Relaxed structures: K2NaFeO3

In K2NaFeO3, one O atom in 12 (next to 1 Fe) was replaced by N, As or Br. All runs used one cell of 28 atoms, in which the atoms and the lattice relaxed.

N substituting for O (next to 1 Fe) in K2NaFeO3 (Cmme), 1 in 12, spin-polarized, relaxed in HSE06:
28
Lattice="-6.2221 0 0 -3.1111 -5.4946 -0.0071 0 0.0175 13.4265" pbc="T T T"
O -4.656 -2.723 0.03
O -1.567 -2.723 0.03
K -7.769 -5.483 0.052
K -4.676 -5.483 0.052
Fe -6.222 -2.734 1.119
O -6.222 -4.308 2.101
O -6.222 -1.17 2.113
K -3.111 -2.736 2.313
Na -7.778 -5.486 3.362
Na -4.666 -5.486 3.362
K -6.222 -2.744 4.403
O -3.111 -4.302 4.608
O -3.111 -1.17 4.616
Fe -3.111 -2.739 5.601
O -7.773 -2.739 6.697
O -4.672 -2.739 6.697
K -4.674 0.003 6.698
K -1.548 0.003 6.698
Fe -6.222 -2.767 7.809
O -6.222 -4.365 8.747
O -6.222 -1.223 8.837
K -3.111 -2.659 8.977
Na -4.657 -0.004 10.024
Na -1.565 -0.004 10.024
K -6.222 -2.803 11.122
N -3.111 -4.152 11.326
O -3.111 -1.246 11.283
Fe -3.111 -2.735 12.321

N substituting for O (next to 1 Fe) in K2NaFeO3 (Cmme), 1 in 12, spin-polarized, relaxed in PBEsol:
28
Lattice="-6.1611 0 0 -3.0806 -5.4506 -0.0041 0 0.0101 13.2506" pbc="T T T"
K -7.697 -5.44 0.045
K -4.625 -5.44 0.045
O -4.599 -2.711 0.023
O -1.562 -2.711 0.023
Fe -6.161 -2.724 1.102
O -6.161 -4.302 2.059
O -6.161 -1.149 2.062
K -3.081 -2.722 2.282
Na -4.621 0 3.323
Na -1.54 0 3.323
K -6.161 -2.729 4.352
O -3.081 -4.289 4.554
O -3.081 -1.158 4.562
Fe -3.081 -2.726 5.54
O -7.696 -2.727 6.61
O -4.626 -2.727 6.61
K -4.628 -0.004 6.62
K -1.533 -0.004 6.62
Fe -6.161 -2.749 7.697
O -6.161 -4.341 8.636
O -6.161 -1.201 8.71
K -3.081 -2.634 8.86
Na -4.625 0.005 9.91
Na -1.536 0.005 9.91
K -6.161 -2.77 10.976
O -3.081 -1.228 11.148
N -3.081 -4.101 11.186
Fe -3.081 -2.71 12.168

N substituting for O (next to 1 Fe) in K2NaFeO3 (Cmme), 1 in 12, spin-polarized, relaxed in r2SCAN:
28
Lattice="-6.1785 0 0 -3.0892 -5.4654 -0.0025 0 0.0062 13.3819" pbc="T T T"
K -7.718 -5.459 0.046
K -4.639 -5.459 0.046
O -4.617 -2.723 0.025
O -1.562 -2.723 0.025
Fe -6.178 -2.733 1.118
O -6.178 -4.309 2.096
O -6.178 -1.16 2.098
K -3.089 -2.734 2.302
Na -4.634 -0.002 3.355
Na -1.544 -0.002 3.355
K -6.178 -2.739 4.398
O -3.089 -4.302 4.592
O -3.089 -1.163 4.598
Fe -3.089 -2.734 5.583
O -7.717 -2.734 6.677
O -4.639 -2.734 6.677
K -4.643 -0.005 6.683
K -1.536 -0.005 6.683
Fe -6.178 -2.761 7.789
O -6.178 -4.362 8.726
O -6.178 -1.21 8.811
K -3.089 -2.614 8.946
Na -4.636 0.003 10.007
Na -1.543 0.003 10.007
K -6.178 -2.791 11.089
N -3.089 -4.118 11.289
O -3.089 -1.219 11.258
Fe -3.089 -2.721 12.277

N substituting for O (next to 1 Fe) in K2NaFeO3 (Cmme), 1 in 12, spin-polarized, relaxed in r2SCAN+rVV10:
28
Lattice="-6.1508 0 0 -3.0754 -5.4306 -0.004 0 0.0099 13.3353" pbc="T T T"
K -7.684 -5.422 0.042
K -4.618 -5.422 0.042
O -4.596 -2.705 0.024
O -1.555 -2.705 0.024
Fe -6.151 -2.715 1.116
O -6.151 -4.29 2.089
O -6.151 -1.143 2.091
K -3.075 -2.717 2.292
Na -4.613 -0.003 3.343
Na -1.538 -0.003 3.343
K -6.151 -2.722 4.384
O -3.075 -4.284 4.573
O -3.075 -1.147 4.581
Fe -3.075 -2.718 5.56
O -7.683 -2.718 6.653
O -4.619 -2.718 6.653
K -4.624 -0.007 6.66
K -1.527 -0.007 6.66
Fe -6.151 -2.749 7.765
O -6.151 -4.353 8.69
O -6.151 -1.202 8.787
K -3.075 -2.571 8.91
Na -7.695 -5.422 9.97
Na -4.607 -5.422 9.97
K -6.151 -2.782 11.052
N -3.075 -4.084 11.237
O -3.075 -1.185 11.226
Fe -3.075 -2.692 12.232

As substituting for O (next to 1 Fe) in K2NaFeO3 (Cmme), 1 in 12, spin-polarized, relaxed in HSE06:
28
Lattice="-6.2463 0 0 -3.1231 -5.6042 -0.1567 0 0.3785 13.9846" pbc="T T T"
O -4.656 -2.493 0.147
O -1.59 -2.493 0.147
K -7.762 -5.388 0.273
K -4.73 -5.388 0.273
Fe -6.246 -2.542 1.215
O -6.246 -4.135 2.188
O -6.246 -1.012 2.28
K -3.123 -2.64 2.453
Na -7.803 -5.429 3.44
Na -4.689 -5.429 3.44
K -6.246 -2.648 4.524
O -3.123 -4.238 4.672
O -3.123 -1.1 4.741
Fe -3.123 -2.69 5.712
O -7.806 -2.704 6.802
O -4.686 -2.704 6.802
K -4.717 0.068 6.85
K -1.53 0.068 6.85
Fe -6.246 -2.842 7.926
O -6.246 -4.578 8.584
K -3.123 -2.448 9.033
O -6.246 -1.358 9.05
Na -4.584 0.009 10.151
Na -1.662 0.009 10.151
K -6.246 -2.444 11.625
O -3.123 -1.075 11.59
As -3.123 -4.14 11.697
Fe -3.123 -2.152 13.008

As substituting for O (next to 1 Fe) in K2NaFeO3 (Cmme), 1 in 12, spin-polarized, relaxed in PBEsol:
28
Lattice="-6.1952 0 0 -3.0976 -5.5099 -0.1419 0 0.3405 13.7909" pbc="T T T"
K -7.706 -5.336 0.156
K -4.684 -5.336 0.156
O -4.612 -2.517 0.153
O -1.583 -2.517 0.153
Fe -6.195 -2.56 1.198
O -6.195 -4.152 2.143
O -6.195 -1.03 2.232
K -3.098 -2.631 2.407
Na -7.74 -5.387 3.363
Na -4.65 -5.387 3.363
K -6.195 -2.663 4.47
O -3.098 -4.225 4.606
O -3.098 -1.098 4.695
Fe -3.098 -2.69 5.644
O -7.734 -2.713 6.716
O -4.656 -2.713 6.716
K -4.69 0.032 6.74
K -1.505 0.032 6.74
Fe -6.195 -2.849 7.837
O -6.195 -4.596 8.47
K -3.098 -2.287 8.81
O -6.195 -1.363 8.959
Na -4.572 0.033 10.082
Na -1.623 0.033 10.082
As -3.098 -3.865 11.471
K -6.195 -2.468 11.518
O -3.098 -0.712 11.776
Fe -3.098 -2.09 12.849

As substituting for O (next to 1 Fe) in K2NaFeO3 (Cmme), 1 in 12, spin-polarized, relaxed in r2SCAN:
28
Lattice="-6.2189 0 0 -3.1095 -5.5443 -0.1431 0 0.3426 13.9019" pbc="T T T"
O -4.632 -2.518 0.15
O -1.587 -2.518 0.15
K -7.725 -5.364 0.198
K -4.712 -5.364 0.198
Fe -6.219 -2.559 1.214
O -6.219 -4.152 2.18
O -6.219 -1.021 2.26
K -3.109 -2.649 2.428
Na -7.768 -5.409 3.403
Na -4.67 -5.409 3.403
K -6.219 -2.66 4.512
O -3.109 -4.243 4.646
O -3.109 -1.104 4.723
Fe -3.109 -2.698 5.687
O -7.767 -2.716 6.778
O -4.671 -2.716 6.778
K -4.708 0.037 6.794
K -1.511 0.037 6.794
Fe -6.219 -2.861 7.912
O -6.219 -4.614 8.543
K -3.109 -2.285 8.931
O -6.219 -1.368 9.036
Na -4.584 0.022 10.128
Na -1.635 0.022 10.128
As -3.109 -3.982 11.576
K -6.219 -2.448 11.607
O -3.109 -0.833 11.736
Fe -3.109 -2.136 12.925

As substituting for O (next to 1 Fe) in K2NaFeO3 (Cmme), 1 in 12, spin-polarized, relaxed in r2SCAN+rVV10:
28
Lattice="-6.1969 0 0 -3.0984 -5.4949 -0.1482 0 0.3535 13.8511" pbc="T T T"
O -4.616 -2.497 0.148
O -1.58 -2.497 0.148
K -7.7 -5.306 0.173
K -4.694 -5.306 0.173
Fe -6.197 -2.534 1.211
O -6.197 -4.126 2.17
O -6.197 -0.999 2.251
K -3.098 -2.625 2.412
Na -7.74 -5.362 3.379
Na -4.654 -5.362 3.379
K -6.197 -2.64 4.496
O -3.098 -4.217 4.619
O -3.098 -1.086 4.707
Fe -3.098 -2.68 5.663
O -7.737 -2.701 6.752
O -4.657 -2.701 6.752
K -4.698 0.031 6.763
K -1.499 0.031 6.763
Fe -6.197 -2.851 7.891
O -6.197 -4.607 8.504
K -3.098 -2.208 8.866
O -6.197 -1.359 9.014
Na -4.576 0.027 10.104
Na -1.621 0.027 10.104
As -3.098 -3.891 11.497
K -6.197 -2.443 11.568
O -3.098 -0.724 11.753
Fe -3.098 -2.079 12.878

Br substituting for O (next to 1 Fe) in K2NaFeO3 (Cmme), 1 in 12, spin-polarized, relaxed in HSE06:
28
Lattice="-6.2493 0 0 -3.1247 -5.6277 -0.173 0 0.4189 14.0096" pbc="T T T"
O -4.687 -2.506 0.122
O -1.563 -2.506 0.122
K -7.809 -5.287 0.347
K -4.69 -5.287 0.347
Fe -6.249 -2.499 1.213
O -6.249 -4.09 2.217
O -6.249 -0.958 2.291
K -3.125 -2.569 2.446
Na -7.807 -5.393 3.462
Na -4.691 -5.393 3.462
K -6.249 -2.596 4.517
O -3.125 -4.202 4.683
O -3.125 -1.052 4.763
Fe -3.125 -2.652 5.721
O -7.816 -2.678 6.81
O -4.683 -2.678 6.81
K -4.692 0.122 6.876
K -1.558 0.122 6.876
Fe -6.249 -2.736 7.915
O -6.249 -4.406 8.719
O -6.249 -1.174 8.919
K -3.125 -2.867 9.131
Na -4.526 -0.137 10.07
Na -1.723 -0.137 10.07
O -3.125 -1.353 11.301
Br -3.125 -4.703 11.719
K -6.249 -2.371 11.69
Fe -3.125 -1.776 13.074

Br substituting for O (next to 1 Fe) in K2NaFeO3 (Cmme), 1 in 12, spin-polarized, relaxed in PBEsol:
28
Lattice="-6.175 0 0 -3.0875 -5.5795 -0.1944 0 0.473 13.88" pbc="T T T"
O -4.621 -2.442 0.092
O -1.554 -2.442 0.092
K -7.722 -5.21 0.311
K -4.628 -5.21 0.311
Fe -6.175 -2.45 1.188
O -6.175 -4.046 2.172
O -6.175 -0.92 2.265
K -3.088 -2.506 2.42
Na -7.717 -5.324 3.398
Na -4.633 -5.324 3.398
K -6.175 -2.566 4.466
O -3.088 -4.154 4.623
O -3.088 -1.007 4.727
Fe -3.088 -2.613 5.664
O -7.722 -2.644 6.735
O -4.628 -2.644 6.735
K -4.64 0.13 6.802
K -1.535 0.13 6.802
Fe -6.175 -2.714 7.822
O -6.175 -4.404 8.576
O -6.175 -1.163 8.834
K -3.088 -2.793 8.997
Na -4.486 -0.115 9.987
Na -1.689 -0.115 9.987
O -3.088 -1.33 11.236
Br -3.088 -4.59 11.574
K -6.175 -2.298 11.635
Fe -3.088 -1.675 12.989

Br substituting for O (next to 1 Fe) in K2NaFeO3 (Cmme), 1 in 12, spin-polarized, relaxed in r2SCAN:
28
Lattice="-6.2004 0 0 -3.1002 -5.5949 -0.1855 0 0.4481 13.9917" pbc="T T T"
O -4.643 -2.467 0.107
O -1.558 -2.467 0.107
K -7.753 -5.231 0.338
K -4.648 -5.231 0.338
Fe -6.2 -2.464 1.207
O -6.2 -4.057 2.211
O -6.2 -0.93 2.295
K -3.1 -2.528 2.433
Na -7.747 -5.345 3.439
Na -4.654 -5.345 3.439
K -6.2 -2.569 4.512
O -3.1 -4.175 4.663
O -3.1 -1.018 4.758
Fe -3.1 -2.626 5.704
O -7.754 -2.657 6.795
O -4.647 -2.657 6.795
K -4.654 0.128 6.86
K -1.546 0.128 6.86
Fe -6.2 -2.713 7.902
O -6.2 -4.388 8.702
O -6.2 -1.146 8.902
K -3.1 -2.844 9.091
Na -4.498 -0.132 10.062
Na -1.702 -0.132 10.062
O -3.1 -1.357 11.287
Br -3.1 -4.659 11.689
K -6.2 -2.369 11.68
Fe -3.1 -1.7 13.062

Br substituting for O (next to 1 Fe) in K2NaFeO3 (Cmme), 1 in 12, spin-polarized, relaxed in r2SCAN+rVV10:
28
Lattice="-6.1743 0 0 -3.0872 -5.5423 -0.1594 0 0.3818 13.9096" pbc="T T T"
O -4.621 -2.468 0.102
O -1.554 -2.468 0.102
K -7.71 -5.205 0.365
K -4.638 -5.205 0.365
Fe -6.174 -2.454 1.2
O -6.174 -4.029 2.227
O -6.174 -0.922 2.285
K -3.087 -2.535 2.42
Na -7.711 -5.305 3.443
Na -4.637 -5.305 3.443
K -6.174 -2.533 4.503
O -3.087 -4.165 4.666
O -3.087 -1.013 4.731
Fe -3.087 -2.609 5.689
O -7.719 -2.638 6.779
O -4.629 -2.638 6.779
K -4.621 0.137 6.827
K -1.553 0.137 6.827
Fe -6.174 -2.648 7.888
O -6.174 -4.271 8.784
O -6.174 -1.034 8.8
K -3.087 -3 9.046
Na -4.461 -0.182 10.011
Na -1.714 -0.182 10.011
O -3.087 -1.468 11.181
K -6.174 -2.486 11.571
Br -3.087 -4.742 11.68
Fe -3.087 -1.779 12.961
